Relaxed structures: InSe

Biaxial strain was applied to InSe in the (010) plane. Positive strain is tensile. The atoms and the rest of the lattice relaxed, so that the only stress is the imposed one.

InSe (C2/m), relaxed in PBE+D3 (CP2K) (doubtful: it relaxed to a cell whose proportions differ from the given one's by over 8%):
{"group": "C2/m", "cell": {"a": 11.731, "b": 4.135, "c": 4.915, "beta": 110.13}, "sites": [["In", "4i", 0.1121, 0, 0.9553], ["Se", "4i", 0.1589, 0.5, 0.6538]]}

InSe (C2/m), +0.75% biaxial strain in the (010) plane, relaxed in PBE+D3(BJ) (VASP):
{"group": "C2/m", "cell": {"a": 11.98, "b": 4.12, "c": 4.536, "beta": 110.79}, "sites": [["In", "4i", 0.1148, 0, 0.9804], ["Se", "4i", 0.1538, 0.5, 0.6362]]}

InSe (C2/m), +0.75% biaxial strain in the (010) plane, relaxed in PBE+D3 (CP2K) (doubtful: it relaxed to a cell whose proportions differ from the given one's by over 8%):
{"group": "C2/m", "cell": {"a": 11.818, "b": 4.119, "c": 4.952, "beta": 110.13}, "sites": [["In", "4i", 0.1122, 0, 0.9569], ["Se", "4i", 0.1592, 0.5, 0.6565]]}

InSe (C2/m), +1.5% biaxial strain in the (010) plane, relaxed in PBE+D3(BJ) (VASP):
{"group": "C2/m", "cell": {"a": 12.07, "b": 4.101, "c": 4.57, "beta": 110.79}, "sites": [["In", "4i", 0.1147, 0, 0.981], ["Se", "4i", 0.1544, 0.5, 0.6387]]}

InSe (C2/m), +1.5% biaxial strain in the (010) plane, relaxed in PBE+D3 (CP2K) (doubtful: it relaxed to a cell whose proportions differ from the given one's by over 8%):
{"group": "C2/m", "cell": {"a": 11.906, "b": 4.104, "c": 4.989, "beta": 110.13}, "sites": [["In", "4i", 0.1123, 0, 0.9588], ["Se", "4i", 0.1595, 0.5, 0.6592]]}

InSe (C2/m), +2.25% biaxial strain in the (010) plane, relaxed in PBE+D3(BJ) (VASP):
{"group": "C2/m", "cell": {"a": 12.159, "b": 4.083, "c": 4.604, "beta": 110.79}, "sites": [["In", "4i", 0.1145, 0, 0.9814], ["Se", "4i", 0.1551, 0.5, 0.6411]]}

InSe (C2/m), +2.25% biaxial strain in the (010) plane, relaxed in LDA (GPAW):
{"group": "C2/m", "cell": {"a": 11.916, "b": 4.014, "c": 4.512, "beta": 110.66}, "sites": [["In", "4i", 0.1144, 0, 0.9828], ["Se", "4i", 0.1548, 0.5, 0.6403]]}

InSe (C2/m), +2.25% biaxial strain in the (010) plane, relaxed in PBE+D3 (CP2K) (doubtful: it relaxed to a cell whose proportions differ from the given one's by over 8%):
{"group": "C2/m", "cell": {"a": 11.994, "b": 4.09, "c": 5.026, "beta": 110.13}, "sites": [["In", "4i", 0.1122, 0, 0.9598], ["Se", "4i", 0.1599, 0.5, 0.6617]]}

InSe (C2/m), +2.25% biaxial strain in the (010) plane, other dimensions held, relaxed in PBE+D3(BJ) (VASP):
{"group": "C2/m", "cell": {"a": 12.159, "b": 4.14, "c": 4.604, "beta": 110.79}, "sites": [["In", "4i", 0.1146, 0, 0.9793], ["Se", "4i", 0.1551, 0.5, 0.6431]]}

InSe (C2/m), +2.25% biaxial strain in the (010) plane, other dimensions held, relaxed in PBE+D3 (CP2K) (doubtful: it relaxed to a cell whose proportions differ from the given one's by over 8%):
{"group": "C2/m", "cell": {"a": 11.994, "b": 4.135, "c": 5.026, "beta": 110.13}, "sites": [["In", "4i", 0.1124, 0, 0.9595], ["Se", "4i", 0.1596, 0.5, 0.6635]]}
